Crystal record: Fe2Co3Sn (P-3m1)

Fe2Co3Sn was modelled from Fe2Co3Ge (P-3m1) by replacing Ge by Sn.

r2SCAN: meta-GGA DFT (our DFT code), gave the structure
HSE06: hybrid DFT (our DFT code), relaxed for itself
PBEsol: plane-wave DFT (our DFT code), relaxed for itself

Computing times, on virtual CPUs of a shared AMD EPYC server
Method | k-points | One run
r2SCAN (our DFT code) | 11×11×8 | 90 s on 1 CPU
PBEsol (our DFT code) | 11×11×8 | 74 s on 1 CPU
rSCAN (VASP) | 11×11×8 | not given
TM (VASP) | 11×11×8 | not given
HSE06 (our DFT code) | 9×9×7 | 73 s on 12 CPUs
HSEsol (our DFT code) | 9×9×7 | 68 s on 12 CPUs
PBEsol+DMFT (w2dynamics) | 14×14×10 | not given
One run is the wall time to compute the 6-atom cell from scratch, at fixed geometry with those k-points, plus any analysis of its bands, orbitals and charges, which differs between methods. DMFT's k-points and times are for primitive cells, which can have fewer atoms, and one run covers its bands and all the iterations of its loop.

r2SCAN tends to overstate a metal's moments. HSE06 tends to make a metal's bands too wide and its moments too large, so a GGA is often nearer to measurement. The density of states is a broadened average over interpolated bands, and can be 20% or more from the value at the Fermi level itself. Bulk Fe2Co3Sn was computed with parallel spins. At its relaxed geometry under PBEsol, one antiparallel start ends about 30 meV per magnetic atom higher, and no other order was tried.

The crystal is trigonal (P-3m1). Its primitive cell in POSCAR format:
Fe2Co3Sn
1.0
0 3.5822 2.0682
0 -3.5822 2.0682
5.1525 0 0
Fe Co Sn
2 3 1
Direct
0.3333 0.6667 0.1631
0.6667 0.3333 0.8369
0 0 0
0.3333 0.6667 0.6923
0.6667 0.3333 0.3077
0 0 0.5

Formation energy (eV/atom): r2SCAN gives −0.104, HSE06 gives −0.298, PBEsol gives 0.003
Spin moment per atom (μB): r2SCAN gives 1.83, HSE06 gives 1.83, PBEsol gives 1.67
Volume per atom (Å³): r2SCAN gives 12.72, HSE06 gives 12.92, PBEsol gives 12.28
Bulk modulus (GPa): HSE06 gives 162, PBEsol gives 182
Density of states at E_F (states/eV per atom): r2SCAN gives 0.18, HSE06 gives 0.15, PBEsol gives 1.15
Shear modulus (GPa): HSE06 gives 96, PBEsol gives 69

It has no band gap in r2SCAN. It has none in HSE06 or HSEsol either. Dynamical mean-field theory (PBEsol+DMFT in w2dynamics; U = 7.3 eV and J = 0.88 eV on Co d; U = 6.6 eV and J = 0.82 eV on Fe d) describes the paramagnet at 600 K. Such results depend on U and J. The paramagnet is a bad metal, in which d electrons of Fe scatter too strongly to form quasiparticles, so it has no mass enhancement. It has unscreened d moments of up to 2.6 μB.

At 0 K, r2SCAN finds no imaginary vibration at the zone centre, though the machine-learned potential SevenNet-l3i5 finds almost no stiffness against one strain.